Relaxed structures: WSiC2

In WSiC2, one Si atom in 8 (site 2 of 2) was replaced by B, Al or Ga. All runs used one cell of 32 atoms, in which the atoms and the lattice relaxed.

B substituting for Si (site 2 of 2) in WSiC2 (P3m1), 1 in 8, relaxed in PBE (VASP):
{"group": "P3m1", "cell": {"a": 6.209, "c": 11.015}, "sites": [["B", "1a", 0, 0, 0.1711], ["C", "1a", 0, 0, 0.0159], ["C", "1a", 0, 0, 0.4962], ["C", "1b", "1/3", "2/3", 0.7737], ["C", "1c", "2/3", "1/3", 0.2303], ["C", "3d", 0.0008, 0.5004, 0.0029], ["C", "3d", 0.1555, 0.3111, 0.2275], ["C", "3d", 0.3227, 0.1613, 0.7796], ["C", "3d", 0.5003, 0.0007, 0.5079], ["Si", "1b", "1/3", "2/3", 0.9483], ["Si", "3d", 0.0011, 0.5006, 0.1786], ["Si", "3d", 0.3278, 0.1639, 0.954], ["W", "1a", 0, 0, 0.6824], ["W", "1c", "2/3", "1/3", 0.4211], ["W", "3d", 0.1699, 0.3399, 0.4155], ["W", "3d", 0.5043, 0.0086, 0.6903]]}

Al substituting for Si (site 2 of 2) in WSiC2 (P3m1), 1 in 8, relaxed in PBE (VASP):
{"group": "P3m1", "cell": {"a": 6.282, "c": 11.075}, "sites": [["Al", "1a", 0, 0, 0.1812], ["C", "1a", 0, 0, 0.509], ["C", "1a", 0, 0, 0.9945], ["C", "1b", "1/3", "2/3", 0.7792], ["C", "1c", "2/3", "1/3", 0.2308], ["C", "3d", 0.1744, 0.3489, 0.2364], ["C", "3d", 0.3403, 0.1702, 0.7734], ["C", "3d", 0.5002, 0.0003, 0.0027], ["C", "3d", 0.5014, 0.0028, 0.5047], ["Si", "1b", "1/3", "2/3", 0.9507], ["Si", "3d", 0.0014, 0.5007, 0.1775], ["Si", "3d", 0.3333, 0.1667, 0.9475], ["W", "1a", 0, 0, 0.691], ["W", "1c", "2/3", "1/3", 0.42], ["W", "3d", 0.0068, 0.5034, 0.6868], ["W", "3d", 0.1662, 0.3324, 0.4215]]}

Ga substituting for Si (site 2 of 2) in WSiC2 (P3m1), 1 in 8, relaxed in PBE (VASP):
{"group": "P3m1", "cell": {"a": 6.289, "c": 11.081}, "sites": [["C", "1a", 0, 0, 0.5126], ["C", "1a", 0, 0, 0.9894], ["C", "1b", "1/3", "2/3", 0.7813], ["C", "1c", "2/3", "1/3", 0.2311], ["C", "3d", 0.1758, 0.3517, 0.2373], ["C", "3d", 0.3444, 0.1722, 0.7724], ["C", "3d", 0.5003, 0.0006, 0.0032], ["C", "3d", 0.5013, 0.0025, 0.5037], ["Ga", "1a", 0, 0, 0.1804], ["Si", "1b", "1/3", "2/3", 0.9516], ["Si", "3d", 0.0009, 0.5005, 0.1778], ["Si", "3d", 0.3355, 0.1678, 0.9462], ["W", "1a", 0, 0, 0.6939], ["W", "1c", "2/3", "1/3", 0.4203], ["W", "3d", 0.0108, 0.5054, 0.686], ["W", "3d", 0.1649, 0.3297, 0.4224]]}
